Relaxed structures: Ag2MnI4

In Ag2MnI4, one Mn atom in 4 was replaced by Cu or Ga. All runs used one cell of 28 atoms, in which the atoms and the lattice relaxed.

Ag2MnI4 (P-42m), spin-polarized, relaxed in r2SCAN+D3(BJ):
{"group": "P-42m", "cell": {"a": 6.51, "c": 5.968}, "sites": [["Ag", "2e", 0, 0.5, 0], ["I", "4n", 0.2397, 0.2397, 0.7261], ["Mn", "1a", 0, 0, 0]]}

Ag2MnI4 (P-42m), spin-polarized, relaxed in rVV10:
{"group": "P-42m", "cell": {"a": 6.508, "c": 5.943}, "sites": [["Ag", "2e", 0, 0.5, 0], ["I", "4n", 0.2396, 0.2396, 0.7165], ["Mn", "1a", 0, 0, 0]]}

Cu substituting for Mn in Ag2MnI4 (P-42m), 1 in 4, spin-polarized, relaxed in r2SCAN+D3(BJ):
{"group": "I-42m", "cell": {"a": 12.824, "c": 12.073}, "sites": [["Ag", "8f", 0, 0.2421, 0], ["Ag", "8g", 0, 0.2524, 0.5], ["Cu", "2a", 0, 0, 0], ["I", "8i", 0.1144, 0.1144, 0.1414], ["I", "8i", 0.1215, 0.1215, 0.6357], ["I", "16j", 0.1189, 0.3772, 0.8635], ["Mn", "2b", 0, 0, 0.5], ["Mn", "4c", 0, 0.5, 0]]}

Cu substituting for Mn in Ag2MnI4 (P-42m), 1 in 4, spin-polarized, relaxed in rVV10:
{"group": "I-42m", "cell": {"a": 12.817, "c": 12.034}, "sites": [["Ag", "8f", 0, 0.2411, 0], ["Ag", "8g", 0, 0.2522, 0.5], ["Cu", "2a", 0, 0, 0], ["I", "8i", 0.1176, 0.1176, 0.1473], ["I", "8i", 0.121, 0.121, 0.6407], ["I", "16j", 0.1186, 0.3775, 0.8591], ["Mn", "2b", 0, 0, 0.5], ["Mn", "4c", 0, 0.5, 0]]}

Ga substituting for Mn in Ag2MnI4 (P-42m), 1 in 4, spin-polarized, relaxed in r2SCAN+D3(BJ):
{"group": "I-42m", "cell": {"a": 13.119, "c": 11.733}, "sites": [["Ag", "8f", 0, 0.2518, 0], ["Ag", "8g", 0, 0.2483, 0.5], ["Ga", "2a", 0, 0, 0], ["I", "8i", 0.1188, 0.1188, 0.6395], ["I", "8i", 0.1266, 0.1266, 0.1375], ["I", "16j", 0.1189, 0.3794, 0.3624], ["Mn", "2b", 0, 0, 0.5], ["Mn", "4c", 0, 0.5, 0]]}
